Relaxed structures: Zr2Ti3C5

In Zr2Ti3C5, one Ti atom in 15 (site 2 of 2) was replaced by Sc or Ta. All runs used one cell of 50 atoms, in which the atoms and the lattice relaxed.

Zr2Ti3C5 (started in Immm), relaxed in HSE06:
{"group": "C2/m", "cell": {"a": 5.49, "b": 15.787, "c": 3.154, "beta": 125.06}, "sites": [["C", "2c", 0, 0, 0.5], ["C", "4h", 0, 0.194, 0.5], ["C", "4h", 0, 0.4064, 0.5], ["Ti", "2b", 0, 0.5, 0], ["Ti", "4g", 0, 0.0958, 0], ["Zr", "4g", 0, 0.3028, 0]]}

Zr2Ti3C5 (started in Immm), relaxed in HSE03:
{"group": "C2/m", "cell": {"a": 5.492, "b": 15.794, "c": 3.156, "beta": 125.06}, "sites": [["C", "2c", 0, 0, 0.5], ["C", "4h", 0, 0.194, 0.5], ["C", "4h", 0, 0.4064, 0.5], ["Ti", "2b", 0, 0.5, 0], ["Ti", "4g", 0, 0.0958, 0], ["Zr", "4g", 0, 0.3028, 0]]}

Sc substituting for Ti (site 2 of 2) in Zr2Ti3C5 (Immm), 1 in 15, relaxed in r2SCAN:
{"group": "C2/m", "cell": {"a": 10.567, "b": 15.907, "c": 7.807, "beta": 119.23}, "sites": [["C", "2c", 0, 0, 0.5], ["C", "4h", 0, 0.1946, 0.5], ["C", "4h", 0, 0.406, 0.5], ["C", "4i", 0.1002, 0.5, 0.9007], ["C", "4i", 0.2056, 0, 0.3085], ["C", "8j", 0.0996, 0.3058, 0.8998], ["C", "8j", 0.103, 0.0963, 0.897], ["C", "8j", 0.1994, 0.4061, 0.2997], ["C", "8j", 0.1997, 0.1939, 0.3003], ["Sc", "2a", 0, 0, 0], ["Ti", "4g", 0, 0.4042, 0], ["Ti", "4i", 0.1002, 0.5, 0.4], ["Ti", "4i", 0.2005, 0, 0.8], ["Ti", "8j", 0.1001, 0.096, 0.4009], ["Ti", "8j", 0.1992, 0.4042, 0.7997], ["Zr", "4g", 0, 0.1973, 0], ["Zr", "8j", 0.0998, 0.303, 0.3999], ["Zr", "8j", 0.2006, 0.1976, 0.7995]]}

Sc substituting for Ti (site 2 of 2) in Zr2Ti3C5 (Immm), 1 in 15, relaxed in PBEsol:
{"group": "C2/m", "cell": {"a": 10.476, "b": 15.77, "c": 7.741, "beta": 119.24}, "sites": [["C", "2c", 0, 0, 0.5], ["C", "4h", 0, 0.1944, 0.5], ["C", "4h", 0, 0.4062, 0.5], ["C", "4i", 0.1001, 0.5, 0.9006], ["C", "4i", 0.2053, 0, 0.3081], ["C", "8j", 0.0997, 0.3059, 0.8999], ["C", "8j", 0.1028, 0.096, 0.8972], ["C", "8j", 0.1994, 0.4062, 0.2997], ["C", "8j", 0.1997, 0.1938, 0.3003], ["Sc", "2a", 0, 0, 0], ["Ti", "4g", 0, 0.4041, 0], ["Ti", "4i", 0.0998, 0.5, 0.3994], ["Ti", "4i", 0.2006, 0, 0.7999], ["Ti", "8j", 0.1001, 0.096, 0.401], ["Ti", "8j", 0.1992, 0.4041, 0.7997], ["Zr", "4g", 0, 0.1975, 0], ["Zr", "8j", 0.0998, 0.3028, 0.3999], ["Zr", "8j", 0.2007, 0.1979, 0.7994]]}

Sc substituting for Ti (site 2 of 2) in Zr2Ti3C5 (Immm), 1 in 15, relaxed in HSE06:
{"group": "C2/m", "cell": {"a": 10.515, "b": 15.824, "c": 7.768, "beta": 119.19}, "sites": [["C", "2c", 0, 0, 0.5], ["C", "4h", 0, 0.1945, 0.5], ["C", "4h", 0, 0.4061, 0.5], ["C", "4i", 0.1003, 0.5, 0.9008], ["C", "4i", 0.2059, 0, 0.3089], ["C", "8j", 0.0996, 0.306, 0.8998], ["C", "8j", 0.1031, 0.0963, 0.8969], ["C", "8j", 0.1994, 0.4062, 0.2997], ["C", "8j", 0.1996, 0.1937, 0.3003], ["Sc", "2a", 0, 0, 0], ["Ti", "4g", 0, 0.4041, 0], ["Ti", "4i", 0.1003, 0.5, 0.4], ["Ti", "4i", 0.2005, 0, 0.8001], ["Ti", "8j", 0.1001, 0.096, 0.4009], ["Ti", "8j", 0.1992, 0.4041, 0.7997], ["Zr", "4g", 0, 0.1974, 0], ["Zr", "8j", 0.0998, 0.3029, 0.3999], ["Zr", "8j", 0.2006, 0.1978, 0.7994]]}

Sc substituting for Ti (site 2 of 2) in Zr2Ti3C5 (Immm), 1 in 15, relaxed in HSE03:
{"group": "C2/m", "cell": {"a": 10.52, "b": 15.831, "c": 7.771, "beta": 119.19}, "sites": [["C", "2c", 0, 0, 0.5], ["C", "4h", 0, 0.1945, 0.5], ["C", "4h", 0, 0.4061, 0.5], ["C", "4i", 0.1002, 0.5, 0.9008], ["C", "4i", 0.2059, 0, 0.3089], ["C", "8j", 0.0996, 0.306, 0.8998], ["C", "8j", 0.1031, 0.0962, 0.8969], ["C", "8j", 0.1994, 0.4062, 0.2997], ["C", "8j", 0.1996, 0.1937, 0.3003], ["Sc", "2a", 0, 0, 0], ["Ti", "4g", 0, 0.4041, 0], ["Ti", "4i", 0.1003, 0.5, 0.4], ["Ti", "4i", 0.2005, 0, 0.8001], ["Ti", "8j", 0.1001, 0.096, 0.4009], ["Ti", "8j", 0.1992, 0.4041, 0.7997], ["Zr", "4g", 0, 0.1974, 0], ["Zr", "8j", 0.0998, 0.3029, 0.3999], ["Zr", "8j", 0.2006, 0.1978, 0.7994]]}

Ta substituting for Ti (site 2 of 2) in Zr2Ti3C5 (Immm), 1 in 15, relaxed in r2SCAN:
{"group": "C2/m", "cell": {"a": 10.542, "b": 15.89, "c": 7.793, "beta": 119.19}, "sites": [["C", "2c", 0, 0, 0.5], ["C", "4h", 0, 0.1941, 0.5], ["C", "4h", 0, 0.4063, 0.5], ["C", "4i", 0.0997, 0.5, 0.8999], ["C", "4i", 0.1997, 0, 0.2995], ["C", "8j", 0.1, 0.306, 0.8998], ["C", "8j", 0.1003, 0.0944, 0.8998], ["C", "8j", 0.2001, 0.1944, 0.3002], ["C", "8j", 0.2004, 0.4063, 0.3004], ["Ta", "2a", 0, 0, 0], ["Ti", "4g", 0, 0.4045, 0], ["Ti", "4i", 0.1003, 0.5, 0.4003], ["Ti", "4i", 0.2008, 0, 0.7992], ["Ti", "8j", 0.1003, 0.0962, 0.4015], ["Ti", "8j", 0.1987, 0.4038, 0.7993], ["Zr", "4g", 0, 0.1984, 0], ["Zr", "8j", 0.1002, 0.3029, 0.4002], ["Zr", "8j", 0.2, 0.1972, 0.7999]]}

Ta substituting for Ti (site 2 of 2) in Zr2Ti3C5 (Immm), 1 in 15, relaxed in PBEsol:
{"group": "C2/m", "cell": {"a": 10.458, "b": 15.761, "c": 7.728, "beta": 119.23}, "sites": [["C", "2c", 0, 0, 0.5], ["C", "4h", 0, 0.1941, 0.5], ["C", "4h", 0, 0.4064, 0.5], ["C", "4i", 0.0998, 0.5, 0.9], ["C", "4i", 0.2002, 0, 0.3003], ["C", "8j", 0.1, 0.3061, 0.8998], ["C", "8j", 0.1006, 0.0945, 0.8995], ["C", "8j", 0.2, 0.1942, 0.3002], ["C", "8j", 0.2002, 0.4064, 0.3002], ["Ta", "2a", 0, 0, 0], ["Ti", "4g", 0, 0.4044, 0], ["Ti", "4i", 0.1002, 0.5, 0.4002], ["Ti", "4i", 0.2008, 0, 0.7994], ["Ti", "8j", 0.1003, 0.0962, 0.4013], ["Ti", "8j", 0.1988, 0.4039, 0.7993], ["Zr", "4g", 0, 0.1984, 0], ["Zr", "8j", 0.1001, 0.3028, 0.4002], ["Zr", "8j", 0.2001, 0.1974, 0.7998]]}

Ta substituting for Ti (site 2 of 2) in Zr2Ti3C5 (Immm), 1 in 15, relaxed in HSE06:
{"group": "C2/m", "cell": {"a": 10.488, "b": 15.808, "c": 7.754, "beta": 119.15}, "sites": [["C", "2c", 0, 0, 0.5], ["C", "4h", 0, 0.1939, 0.5], ["C", "4h", 0, 0.4064, 0.5], ["C", "4i", 0.0997, 0.5, 0.9], ["C", "4i", 0.2001, 0, 0.3], ["C", "8j", 0.1, 0.3062, 0.8998], ["C", "8j", 0.1005, 0.0945, 0.8995], ["C", "8j", 0.2, 0.1942, 0.3002], ["C", "8j", 0.2004, 0.4064, 0.3004], ["Ta", "2a", 0, 0, 0], ["Ti", "4g", 0, 0.4044, 0], ["Ti", "4i", 0.1002, 0.5, 0.4002], ["Ti", "4i", 0.2008, 0, 0.7992], ["Ti", "8j", 0.1003, 0.0963, 0.4015], ["Ti", "8j", 0.1986, 0.4038, 0.7993], ["Zr", "4g", 0, 0.1985, 0], ["Zr", "8j", 0.1002, 0.3028, 0.4002], ["Zr", "8j", 0.2001, 0.1974, 0.7998]]}

Ta substituting for Ti (site 2 of 2) in Zr2Ti3C5 (Immm), 1 in 15, relaxed in HSE03:
{"group": "C2/m", "cell": {"a": 10.492, "b": 15.815, "c": 7.757, "beta": 119.15}, "sites": [["C", "2c", 0, 0, 0.5], ["C", "4h", 0, 0.1939, 0.5], ["C", "4h", 0, 0.4064, 0.5], ["C", "4i", 0.0997, 0.5, 0.9], ["C", "4i", 0.2001, 0, 0.3001], ["C", "8j", 0.1, 0.3062, 0.8998], ["C", "8j", 0.1005, 0.0945, 0.8995], ["C", "8j", 0.2, 0.1942, 0.3002], ["C", "8j", 0.2004, 0.4064, 0.3004], ["Ta", "2a", 0, 0, 0], ["Ti", "4g", 0, 0.4044, 0], ["Ti", "4i", 0.1002, 0.5, 0.4003], ["Ti", "4i", 0.2008, 0, 0.7992], ["Ti", "8j", 0.1003, 0.0963, 0.4015], ["Ti", "8j", 0.1986, 0.4038, 0.7993], ["Zr", "4g", 0, 0.1985, 0], ["Zr", "8j", 0.1002, 0.3028, 0.4002], ["Zr", "8j", 0.2001, 0.1974, 0.7998]]}
